Relaxed structures: CaAuAl

In CaAuAl, one Al atom in 8 was replaced by In, Sn or Pb. All runs used one cell of 24 atoms, in which the atoms and the lattice relaxed.

CaAuAl (P4/nmm), relaxed in PBEsol:
{"group": "P4/nmm", "origin": 2, "cell": {"a": 4.288, "c": 7.081}, "sites": [["Al", "2a", 0.25, 0.75, 0], ["Au", "2c", 0.25, 0.25, 0.7912], ["Ca", "2c", 0.25, 0.25, 0.3484]]}

CaAuAl (P4/nmm), relaxed in r2SCAN+SOC:
{"group": "P4/nmm", "origin": 2, "cell": {"a": 4.314, "c": 7.077}, "sites": [["Al", "2a", 0.25, 0.75, 0], ["Au", "2c", 0.25, 0.25, 0.7949], ["Ca", "2c", 0.25, 0.25, 0.348]]}

In substituting for Al in CaAuAl (P4/nmm), 1 in 8, relaxed in r2SCAN:
{"group": "I-4m2", "cell": {"a": 8.69, "c": 14.271}, "sites": [["Al", "2b", 0, 0, 0.5], ["Al", "4f", 0, 0.5, 0.5016], ["Al", "8g", 0.2483, 0.2483, 0.5], ["Au", "8i", 0, 0.2503, 0.603], ["Au", "8i", 0, 0.2621, 0.1076], ["Ca", "8i", 0, 0.2502, 0.3262], ["Ca", "8i", 0, 0.2511, 0.8255], ["In", "2a", 0, 0, 0]]}

In substituting for Al in CaAuAl (P4/nmm), 1 in 8, relaxed in PBEsol:
{"group": "I-4m2", "cell": {"a": 8.626, "c": 14.213}, "sites": [["Al", "2b", 0, 0, 0.5], ["Al", "4f", 0, 0.5, 0.5017], ["Al", "8g", 0.2487, 0.2487, 0.5], ["Au", "8i", 0, 0.2503, 0.6041], ["Au", "8i", 0, 0.2621, 0.1087], ["Ca", "8i", 0, 0.25, 0.326], ["Ca", "8i", 0, 0.2508, 0.8251], ["In", "2a", 0, 0, 0]]}

In substituting for Al in CaAuAl (P4/nmm), 1 in 8, relaxed in r2SCAN+SOC:
{"group": "I-4m2", "cell": {"a": 8.682, "c": 14.21}, "sites": [["Al", "2b", 0, 0, 0.5], ["Al", "4f", 0, 0.5, 0.5018], ["Al", "8g", 0.2483, 0.2483, 0.5], ["Au", "8i", 0, 0.2503, 0.6023], ["Au", "8i", 0, 0.2621, 0.1068], ["Ca", "8i", 0, 0.2505, 0.3261], ["Ca", "8i", 0, 0.2511, 0.8253], ["In", "2a", 0, 0, 0]]}

Sn substituting for Al in CaAuAl (P4/nmm), 1 in 8, relaxed in r2SCAN:
{"group": "I-4m2", "cell": {"a": 8.694, "c": 14.264}, "sites": [["Al", "2b", 0, 0, 0.5], ["Al", "4f", 0, 0.5, 0.5018], ["Al", "8g", 0.2469, 0.2469, 0.5], ["Au", "8i", 0, 0.2504, 0.6035], ["Au", "8i", 0, 0.2623, 0.1076], ["Ca", "8i", 0, 0.2512, 0.8257], ["Ca", "8i", 0, 0.2513, 0.3264], ["Sn", "2a", 0, 0, 0]]}

Sn substituting for Al in CaAuAl (P4/nmm), 1 in 8, relaxed in PBEsol:
{"group": "I-4m2", "cell": {"a": 8.634, "c": 14.198}, "sites": [["Al", "2b", 0, 0, 0.5], ["Al", "4f", 0, 0.5, 0.5019], ["Al", "8g", 0.2474, 0.2474, 0.5], ["Au", "8i", 0, 0.2502, 0.6045], ["Au", "8i", 0, 0.2623, 0.1087], ["Ca", "8i", 0, 0.251, 0.8254], ["Ca", "8i", 0, 0.2511, 0.3262], ["Sn", "2a", 0, 0, 0]]}

Sn substituting for Al in CaAuAl (P4/nmm), 1 in 8, relaxed in r2SCAN+SOC:
{"group": "I-4m2", "cell": {"a": 8.68, "c": 14.216}, "sites": [["Al", "2b", 0, 0, 0.5], ["Al", "4f", 0, 0.5, 0.5016], ["Al", "8g", 0.247, 0.247, 0.5], ["Au", "8i", 0, 0.2504, 0.6028], ["Au", "8i", 0, 0.2619, 0.1068], ["Ca", "8i", 0, 0.251, 0.8255], ["Ca", "8i", 0, 0.2517, 0.3262], ["Sn", "2a", 0, 0, 0]]}

Pb substituting for Al in CaAuAl (P4/nmm), 1 in 8, relaxed in r2SCAN:
{"group": "I-4m2", "cell": {"a": 8.726, "c": 14.286}, "sites": [["Al", "2b", 0, 0, 0.5], ["Al", "4f", 0, 0.5, 0.503], ["Al", "8g", 0.2452, 0.2452, 0.5], ["Au", "8i", 0, 0.2503, 0.6037], ["Au", "8i", 0, 0.2686, 0.1095], ["Ca", "8i", 0, 0.2506, 0.3264], ["Ca", "8i", 0, 0.2519, 0.8257], ["Pb", "2a", 0, 0, 0]]}

Pb substituting for Al in CaAuAl (P4/nmm), 1 in 8, relaxed in PBEsol:
{"group": "I-4m2", "cell": {"a": 8.661, "c": 14.24}, "sites": [["Al", "2b", 0, 0, 0.5], ["Al", "4f", 0, 0.5, 0.5031], ["Al", "8g", 0.2459, 0.2459, 0.5], ["Au", "8i", 0, 0.2501, 0.6047], ["Au", "8i", 0, 0.2687, 0.1106], ["Ca", "8i", 0, 0.2502, 0.3261], ["Ca", "8i", 0, 0.2518, 0.8252], ["Pb", "2a", 0, 0, 0]]}

Pb substituting for Al in CaAuAl (P4/nmm), 1 in 8, relaxed in r2SCAN+SOC:
{"group": "I-4m2", "cell": {"a": 8.711, "c": 14.239}, "sites": [["Al", "2b", 0, 0, 0.5], ["Al", "4f", 0, 0.5, 0.5031], ["Al", "8g", 0.2451, 0.2451, 0.5], ["Au", "8i", 0, 0.2503, 0.6031], ["Au", "8i", 0, 0.2682, 0.1087], ["Ca", "8i", 0, 0.2512, 0.8255], ["Ca", "8i", 0, 0.2515, 0.3262], ["Pb", "2a", 0, 0, 0]]}
